Crystal record: Ca5Pt2Sn (I4/mcm)

Ca5Pt2Sn was built from Sr5Pt2Sn (I4/mcm) by replacing Sr by Ca.

The DFT code relaxed the cell in r2SCAN, with the DFT code's soft PAW datasets, plane waves to 500 eV, Gaussian smearing of 0.1 eV. A copy was also relaxed with the hybrid HSE06, PBEsol and the machine-learned potential SevenNet-l3i5.

Computing times, on virtual CPUs of a shared AMD EPYC server
Method | k-points | One run
r2SCAN | 6×6×6 | 1.8 min on 2 CPUs
PBEsol | 6×6×6 | 2 min on 1 CPU
r2SCAN (second run) | 6×6×6 | 1.9 min on 2 CPUs
HSE06 | 6×6×6 | 62 s on 16 CPUs
SevenNet-l3i5 | n/a | under 1 s on 1 CPU
One run is the wall time to compute the 16-atom cell from scratch, at fixed geometry with those k-points, plus any analysis of its bands, orbitals and charges, which differs between methods.

HSE06 tends to make a metal's bands too wide and its moments too large, so a GGA is often nearer to measurement. The density of states is a broadened average over interpolated bands, and can be 20% or more from the value at the Fermi level itself.

Property | r2SCAN | HSE06 | PBEsol | SevenNet-l3i5
Formation energy (eV/atom) | −0.870 | −0.822 | −0.778 | −0.843
Volume per atom (Å³) | 27.60 | 28.04 | 26.77 | 27.80
Bulk modulus (GPa) | 43 | n/a | 43 | 40
Density of states within 0.4 eV of E_F (states/eV per atom) | 0.49 | 0.43 | 0.51 | n/a
Shear modulus (GPa) | 21 | n/a | 21 | 16
Debye temperature from elasticity (K) | 217 | n/a | 217 | 192

It has no band gap in r2SCAN. It has none in HSE06 either.

At 0 K, PBEsol finds no imaginary vibration at the zone centre.

The crystal is tetragonal (I4/mcm). Its primitive cell in extended XYZ format, in Å:
16
Lattice="-3.9067 3.9067 7.233 3.9067 -3.9067 7.233 3.9067 3.9067 -7.233" pbc="T T T"
Ca 0 0 0
Ca 0 0 7.233
Ca 1.342 5.249 1.936
Ca 2.565 -1.342 5.297
Ca 2.565 1.342 1.936
Ca 1.342 2.565 5.297
Ca 2.565 -1.342 9.169
Ca 1.342 5.249 -1.936
Ca 1.342 2.565 9.169
Ca 2.565 1.342 -1.936
Sn 0 0 3.616
Sn 0 0 10.849
Pt -0.971 2.936 7.233
Pt 4.878 0.971 0
Pt 0.971 2.936 0
Pt 2.936 0.971 7.233